Relaxed structures: HgZn3STe3

Films of HgZn3STe3 with (010) faces were cut to different thicknesses. Each has the bulk's composition, and bare surfaces. Indices refer to the conventional cell of the ordered crystal (Amm2). The in-plane lattice was held at the bulk's, and all atoms relaxed.

HgZn3STe3 (Amm2), relaxed in PBEsol:
{"group": "Amm2", "cell": {"a": 4.264, "b": 8.477, "c": 12.01}, "sites": [["Hg", "2b", 0.5, 0, 0.7598], ["S", "2a", 0, 0, 0.8848], ["Te", "2a", 0, 0, 0.3784], ["Te", "4e", 0.5, 0.2388, 0.1192], ["Zn", "2b", 0.5, 0, 0.2536], ["Zn", "4d", 0, 0.2306, 0.9925]]}

HgZn3STe3 (Amm2), relaxed in r2SCAN+rVV10:
{"group": "Amm2", "cell": {"a": 4.275, "b": 8.498, "c": 12.045}, "sites": [["Hg", "2b", 0.5, 0, 0.7597], ["S", "2a", 0, 0, 0.8858], ["Te", "2a", 0, 0, 0.378], ["Te", "4e", 0.5, 0.239, 0.1191], ["Zn", "2b", 0.5, 0, 0.2533], ["Zn", "4d", 0, 0.2311, 0.9925]]}

The (010) surface of HgZn3STe3 (Amm2), 8.5 Å film, relaxed in HSE06:
16
Lattice="12.1487 0 0 0 4.3144 0 0 0 21.2873" pbc="T T F"
Te 4.771 2.157 6.166
Zn 5.836 0 7.067
Te 1.531 0 8.235
Zn 3.035 2.157 8.21
S 7.513 0 8.678
Hg 8.779 2.157 9.136
Te 4.758 2.157 10.431
Zn 0.224 0 10.454
Zn 6.298 0 10.833
Te 10.832 2.157 10.856
Hg 2.705 2.157 12.151
S 1.438 0 12.61
Te 7.605 0 13.052
Zn 9.109 2.157 13.077
Zn 11.91 0 14.221
Te 10.845 2.157 15.121

The (010) surface of HgZn3STe3 (Amm2), 8.5 Å film, relaxed in PBEsol:
16
Lattice="12.0099 0 0 0 4.2636 0 0 0 21.2873" pbc="T T F"
Te 4.683 2.132 6.212
Zn 5.735 0 7.12
Te 1.518 0 8.272
Zn 3.016 2.132 8.282
S 7.422 0 8.675
Hg 8.68 2.132 9.164
Te 4.728 2.132 10.414
Zn 0.248 0 10.486
Zn 6.253 0 10.801
Te 10.733 2.132 10.874
Hg 2.675 2.132 12.123
S 1.417 0 12.612
Te 7.523 0 13.015
Zn 9.021 2.132 13.005
Zn 11.74 0 14.168
Te 10.687 2.132 15.076

The (010) surface of HgZn3STe3 (Amm2), 8.5 Å film, relaxed in r2SCAN:
16
Lattice="12.1129 0 0 0 4.2989 0 0 0 21.2873" pbc="T T F"
Te 4.734 2.149 6.184
Zn 5.789 0 7.081
Te 1.537 0 8.269
Zn 3.037 2.149 8.252
S 7.474 0 8.656
Hg 8.76 2.149 9.141
Te 4.762 2.149 10.429
Zn 0.245 0 10.484
Zn 6.301 0 10.803
Te 10.819 2.149 10.858
Hg 2.704 2.149 12.146
S 1.418 0 12.631
Te 7.594 0 13.019
Zn 9.093 2.149 13.035
Zn 11.846 0 14.207
Te 10.79 2.149 15.103

The (010) surface of HgZn3STe3 (Amm2), 8.5 Å film, relaxed in r2SCAN+rVV10:
16
Lattice="12.0445 0 0 0 4.2752 0 0 0 21.2873" pbc="T T F"
Te 4.692 2.138 6.189
Zn 5.75 0 7.092
Te 1.506 0 8.281
Zn 3.009 2.138 8.258
S 7.451 0 8.643
Hg 8.729 2.138 9.152
Te 4.741 2.138 10.402
Zn 0.255 0 10.511
Zn 6.278 0 10.776
Te 10.763 2.138 10.886
Hg 2.707 2.138 12.135
S 1.429 0 12.644
Te 7.529 0 13.007
Zn 9.031 2.138 13.03
Zn 11.772 0 14.195
Te 10.715 2.138 15.099

The (010) surface of HgZn3STe3 (Amm2), 12.7 Å film, relaxed in HSE06:
24
Lattice="12.1487 0 0 0 4.3144 0 0 0 25.5258" pbc="T T F"
Te 4.675 2.157 6.157
Zn 5.763 0 7.013
Zn 2.955 2.157 8.234
Te 1.458 0 8.298
S 7.484 0 8.598
Hg 8.766 2.157 9.039
Te 4.591 2.157 10.447
Zn 6.09 0 10.606
Zn 0.402 0 10.656
Te 10.883 2.157 10.707
S 1.489 0 12.763
Te 7.669 0 12.763
Hg 3.035 2.157 12.763
Zn 9.234 2.157 12.763
Te 10.883 2.157 14.819
Zn 0.402 0 14.87
Zn 6.09 0 14.92
Te 4.591 2.157 15.079
Hg 8.766 2.157 16.487
S 7.484 0 16.927
Te 1.458 0 17.227
Zn 2.955 2.157 17.292
Zn 5.763 0 18.512
Te 4.675 2.157 19.369

The (010) surface of HgZn3STe3 (Amm2), 12.7 Å film, relaxed in PBEsol:
24
Lattice="12.0099 0 0 0 4.2636 0 0 0 25.5258" pbc="T T F"
Te 4.601 2.132 6.227
Zn 5.667 0 7.107
Te 1.446 0 8.346
Zn 2.936 2.132 8.308
S 7.385 0 8.643
Hg 8.659 2.132 9.104
Te 4.545 2.132 10.464
Zn 6.032 0 10.628
Zn 0.402 0 10.683
Te 10.787 2.132 10.746
S 1.472 0 12.763
Te 7.586 0 12.763
Hg 2.997 2.132 12.763
Zn 9.13 2.132 12.763
Zn 0.402 0 14.843
Te 10.787 2.132 14.78
Zn 6.032 0 14.898
Te 4.545 2.132 15.062
Hg 8.659 2.132 16.422
S 7.385 0 16.883
Te 1.446 0 17.18
Zn 2.936 2.132 17.218
Zn 5.667 0 18.419
Te 4.601 2.132 19.299

The (010) surface of HgZn3STe3 (Amm2), 12.7 Å film, relaxed in r2SCAN:
24
Lattice="12.1129 0 0 0 4.2989 0 0 0 25.5258" pbc="T T F"
Te 4.65 2.149 6.181
Zn 5.72 0 7.047
Te 1.465 0 8.321
Zn 2.957 2.149 8.267
S 7.437 0 8.605
Hg 8.738 2.149 9.066
Te 4.591 2.149 10.452
Zn 6.083 0 10.611
Zn 0.404 0 10.664
Te 10.867 2.149 10.725
S 1.468 0 12.763
Te 7.653 0 12.763
Hg 3.03 2.149 12.763
Zn 9.211 2.149 12.763
Te 10.867 2.149 14.801
Zn 0.404 0 14.861
Zn 6.083 0 14.915
Te 4.591 2.149 15.074
Hg 8.738 2.149 16.46
S 7.437 0 16.921
Te 1.465 0 17.204
Zn 2.957 2.149 17.258
Zn 5.72 0 18.479
Te 4.65 2.149 19.345

The (010) surface of HgZn3STe3 (Amm2), 12.7 Å film, relaxed in r2SCAN+rVV10:
24
Lattice="12.0445 0 0 0 4.2752 0 0 0 25.5258" pbc="T T F"
Te 4.616 2.138 6.197
Zn 5.681 0 7.076
Te 1.443 0 8.328
Zn 2.937 2.138 8.28
S 7.401 0 8.62
Hg 8.696 2.138 9.088
Te 4.56 2.138 10.453
Zn 6.05 0 10.617
Zn 0.409 0 10.675
Te 10.816 2.138 10.742
S 1.47 0 12.763
Te 7.606 0 12.763
Hg 3.019 2.138 12.763
Zn 9.157 2.138 12.763
Te 10.816 2.138 14.784
Zn 0.409 0 14.851
Zn 6.05 0 14.909
Te 4.56 2.138 15.072
Hg 8.696 2.138 16.438
S 7.401 0 16.906
Te 1.443 0 17.198
Zn 2.937 2.138 17.246
Zn 5.681 0 18.45
Te 4.616 2.138 19.329

The (010) surface of HgZn3STe3 (Amm2), 17.0 Å film, relaxed in HSE06:
32
Lattice="12.1487 0 0 0 4.3144 0 0 0 29.7643" pbc="T T F"
Te 4.675 2.157 6.129
Zn 5.752 0 7.005
Zn 2.931 2.157 8.183
Te 1.434 0 8.252
S 7.46 0 8.604
Hg 8.746 2.157 9.031
Te 4.573 2.157 10.398
Zn 0.363 0 10.602
Zn 6.07 0 10.622
Te 10.856 2.157 10.704
S 1.466 0 12.715
Hg 2.993 2.157 12.678
Te 7.633 0 12.782
Zn 9.174 2.157 12.754
Zn 0.153 0 14.672
Te 10.76 2.157 14.828
Te 4.686 2.157 14.936
Zn 6.227 0 15.093
Te 1.559 0 16.982
S 7.54 0 17.05
Zn 3.1 2.157 17.01
Hg 9.067 2.157 17.086
Zn 12.145 0 19.143
Te 4.782 2.157 19.06
Zn 6.437 0 19.162
Te 10.647 2.157 19.366
Hg 2.672 2.157 20.734
S 1.385 0 21.16
Te 7.509 0 21.513
Zn 9.005 2.157 21.581
Zn 11.827 0 22.759
Te 10.75 2.157 23.635

The (010) surface of HgZn3STe3 (Amm2), 17.0 Å film, relaxed in PBEsol:
32
Lattice="12.0099 0 0 0 4.2636 0 0 0 29.7643" pbc="T T F"
Te 4.601 2.132 6.226
Zn 5.657 0 7.124
Te 1.42 0 8.329
Zn 2.91 2.132 8.283
S 7.361 0 8.676
Hg 8.641 2.132 9.121
Te 4.525 2.132 10.44
Zn 0.368 0 10.662
Zn 6.008 0 10.666
Te 10.762 2.132 10.769
S 1.446 0 12.749
Hg 2.95 2.132 12.706
Te 7.549 0 12.805
Zn 9.072 2.132 12.771
Zn 0.154 0 14.685
Te 10.644 2.132 14.824
Te 4.64 2.132 14.94
Zn 6.159 0 15.08
Te 1.544 0 16.96
S 7.451 0 17.016
Zn 3.067 2.132 16.993
Hg 8.955 2.132 17.058
Te 4.757 2.132 18.995
Zn 0.003 0 19.098
Zn 6.373 0 19.103
Te 10.53 2.132 19.324
Hg 2.636 2.132 20.643
S 1.356 0 21.088
Te 7.425 0 21.436
Zn 8.915 2.132 21.481
Zn 11.662 0 22.64
Te 10.606 2.132 23.538

The (010) surface of HgZn3STe3 (Amm2), 17.0 Å film, relaxed in r2SCAN:
32
Lattice="12.1129 0 0 0 4.2989 0 0 0 29.7643" pbc="T T F"
Te 4.648 2.149 6.163
Zn 5.709 0 7.046
Zn 2.932 2.149 8.229
Te 1.44 0 8.289
S 7.413 0 8.618
Hg 8.72 2.149 9.064
Te 4.572 2.149 10.414
Zn 0.367 0 10.626
Zn 6.062 0 10.632
Te 10.84 2.149 10.73
S 1.444 0 12.731
Hg 2.982 2.149 12.688
Te 7.618 0 12.786
Zn 9.152 2.149 12.758
Zn 0.154 0 14.684
Te 10.737 2.149 14.821
Te 4.68 2.149 14.943
Zn 6.211 0 15.08
Te 1.562 0 16.979
S 7.5 0 17.033
Zn 3.096 2.149 17.006
Hg 9.038 2.149 17.076
Te 4.784 2.149 19.035
Zn 0.005 0 19.132
Zn 6.424 0 19.138
Te 10.629 2.149 19.351
Hg 2.663 2.149 20.701
S 1.357 0 21.147
Te 7.496 0 21.476
Zn 8.988 2.149 21.536
Zn 11.765 0 22.718
Te 10.704 2.149 23.601

The (010) surface of HgZn3STe3 (Amm2), 17.0 Å film, relaxed in r2SCAN+rVV10:
32
Lattice="12.0445 0 0 0 4.2752 0 0 0 29.7643" pbc="T T F"
Te 4.614 2.138 6.189
Zn 5.671 0 7.085
Te 1.417 0 8.307
Zn 2.911 2.138 8.25
S 7.378 0 8.644
Hg 8.678 2.138 9.1
Te 4.539 2.138 10.424
Zn 0.373 0 10.648
Zn 6.027 0 10.646
Te 10.791 2.138 10.761
S 1.442 0 12.745
Hg 2.966 2.138 12.696
Te 7.573 0 12.792
Zn 9.101 2.138 12.771
Zn 0.156 0 14.69
Te 10.676 2.138 14.827
Te 4.654 2.138 14.937
Zn 6.178 0 15.075
Te 1.55 0 16.972
S 7.464 0 17.019
Zn 3.079 2.138 16.994
Hg 8.988 2.138 17.069
Te 4.768 2.138 19.003
Zn 0.004 0 19.118
Zn 6.395 0 19.116
Te 10.561 2.138 19.341
Hg 2.656 2.138 20.664
S 1.355 0 21.12
Te 7.439 0 21.458
Zn 8.934 2.138 21.514
Zn 11.693 0 22.679
Te 10.637 2.138 23.575

The (010) surface of HgZn3STe3 (Amm2), 21.2 Å film, relaxed in HSE06:
40
Lattice="12.1487 0 0 0 4.3144 0 0 0 34.0028" pbc="T T F"
Te 4.655 2.157 6.105
Zn 5.734 0 6.976
Te 1.42 0 8.239
Zn 2.915 2.157 8.163
S 7.445 0 8.571
Hg 8.733 2.157 8.996
Te 4.556 2.157 10.376
Zn 0.357 0 10.594
Zn 6.053 0 10.586
Te 10.845 2.157 10.668
S 1.455 0 12.709
Te 7.62 0 12.744
Hg 2.987 2.157 12.668
Zn 9.159 2.157 12.708
Zn 0.154 0 14.682
Te 10.753 2.157 14.776
Te 4.665 2.157 14.93
Zn 6.206 0 15.041
Te 1.536 0 17.001
S 7.533 0 17.001
Zn 3.056 2.157 17.001
Hg 9.049 2.157 17.001
Zn 6.206 0 18.961
Te 4.665 2.157 19.073
Te 10.753 2.157 19.227
Zn 0.154 0 19.321
S 1.455 0 21.294
Te 7.62 0 21.259
Hg 2.987 2.157 21.335
Zn 9.159 2.157 21.295
Te 10.845 2.157 23.335
Zn 0.357 0 23.409
Zn 6.053 0 23.416
Te 4.556 2.157 23.627
Hg 8.733 2.157 25.007
S 7.445 0 25.431
Te 1.42 0 25.764
Zn 2.915 2.157 25.839
Zn 5.734 0 27.027
Te 4.655 2.157 27.898

The (010) surface of HgZn3STe3 (Amm2), 21.2 Å film, relaxed in PBEsol:
40
Lattice="12.0099 0 0 0 4.2636 0 0 0 34.0028" pbc="T T F"
Te 4.581 2.132 6.228
Zn 5.639 0 7.123
Te 1.406 0 8.343
Zn 2.895 2.132 8.29
S 7.346 0 8.671
Hg 8.628 2.132 9.111
Te 4.508 2.132 10.445
Zn 0.362 0 10.681
Zn 5.99 0 10.66
Te 10.751 2.132 10.758
Hg 2.945 2.132 12.721
Zn 9.055 2.132 12.749
S 1.436 0 12.77
Te 7.534 0 12.794
Zn 0.151 0 14.718
Te 10.636 2.132 14.796
Te 4.622 2.132 14.96
Zn 6.14 0 15.062
Te 1.52 0 17.001
S 7.442 0 17.001
Zn 3.024 2.132 17.001
Hg 8.935 2.132 17.001
Zn 6.14 0 18.941
Te 4.622 2.132 19.043
Te 10.636 2.132 19.207
Zn 0.151 0 19.284
S 1.436 0 21.233
Te 7.534 0 21.209
Hg 2.945 2.132 21.281
Zn 9.055 2.132 21.254
Te 10.751 2.132 23.245
Zn 0.362 0 23.322
Zn 5.99 0 23.343
Te 4.508 2.132 23.558
Hg 8.628 2.132 24.892
S 7.346 0 25.331
Te 1.406 0 25.66
Zn 2.895 2.132 25.713
Zn 5.639 0 26.88
Te 4.581 2.132 27.775

The (010) surface of HgZn3STe3 (Amm2), 21.2 Å film, relaxed in r2SCAN:
40
Lattice="12.1129 0 0 0 4.2989 0 0 0 34.0028" pbc="T T F"
Te 4.627 2.149 6.148
Zn 5.69 0 7.028
Zn 2.918 2.149 8.219
Te 1.427 0 8.285
S 7.398 0 8.597
Hg 8.706 2.149 9.038
Te 4.556 2.149 10.401
Zn 0.36 0 10.626
Zn 6.045 0 10.609
Te 10.829 2.149 10.703
S 1.432 0 12.733
Hg 2.976 2.149 12.686
Zn 9.137 2.149 12.722
Te 7.604 0 12.76
Zn 0.153 0 14.7
Te 10.729 2.149 14.779
Te 4.661 2.149 14.945
Zn 6.19 0 15.045
Te 1.539 0 17.001
S 7.491 0 17.001
Zn 3.052 2.149 17.001
Hg 9.016 2.149 17.001
Zn 6.19 0 18.958
Te 4.661 2.149 19.058
Te 10.729 2.149 19.223
Zn 0.153 0 19.303
Te 7.604 0 21.243
S 1.432 0 21.269
Hg 2.976 2.149 21.316
Zn 9.137 2.149 21.281
Te 10.829 2.149 23.3
Zn 0.36 0 23.376
Zn 6.045 0 23.394
Te 4.556 2.149 23.601
Hg 8.706 2.149 24.965
S 7.398 0 25.406
Te 1.427 0 25.718
Zn 2.918 2.149 25.784
Zn 5.69 0 26.975
Te 4.627 2.149 27.855

The (010) surface of HgZn3STe3 (Amm2), 21.2 Å film, relaxed in r2SCAN+rVV10:
40
Lattice="12.0445 0 0 0 4.2752 0 0 0 34.0028" pbc="T T F"
Te 4.594 2.138 6.185
Zn 5.653 0 7.077
Te 1.403 0 8.312
Zn 2.896 2.138 8.25
S 7.362 0 8.634
Hg 8.664 2.138 9.085
Te 4.521 2.138 10.423
Zn 6.008 0 10.634
Zn 0.367 0 10.659
Te 10.779 2.138 10.743
Hg 2.962 2.138 12.707
Zn 9.084 2.138 12.742
S 1.431 0 12.758
Te 7.558 0 12.776
Zn 0.153 0 14.715
Te 10.667 2.138 14.793
Te 4.637 2.138 14.953
Zn 6.159 0 15.051
Te 1.53 0 17.001
S 7.451 0 17.001
Zn 3.037 2.138 17.001
Hg 8.961 2.138 17.001
Zn 6.159 0 18.952
Te 4.637 2.138 19.05
Te 10.667 2.138 19.21
Zn 0.153 0 19.288
S 1.431 0 21.245
Te 7.558 0 21.226
Hg 2.962 2.138 21.296
Zn 9.084 2.138 21.26
Zn 0.367 0 23.344
Te 10.779 2.138 23.259
Zn 6.008 0 23.369
Te 4.521 2.138 23.58
Hg 8.664 2.138 24.917
S 7.362 0 25.369
Te 1.403 0 25.69
Zn 2.896 2.138 25.752
Zn 5.653 0 26.925
Te 4.594 2.138 27.818
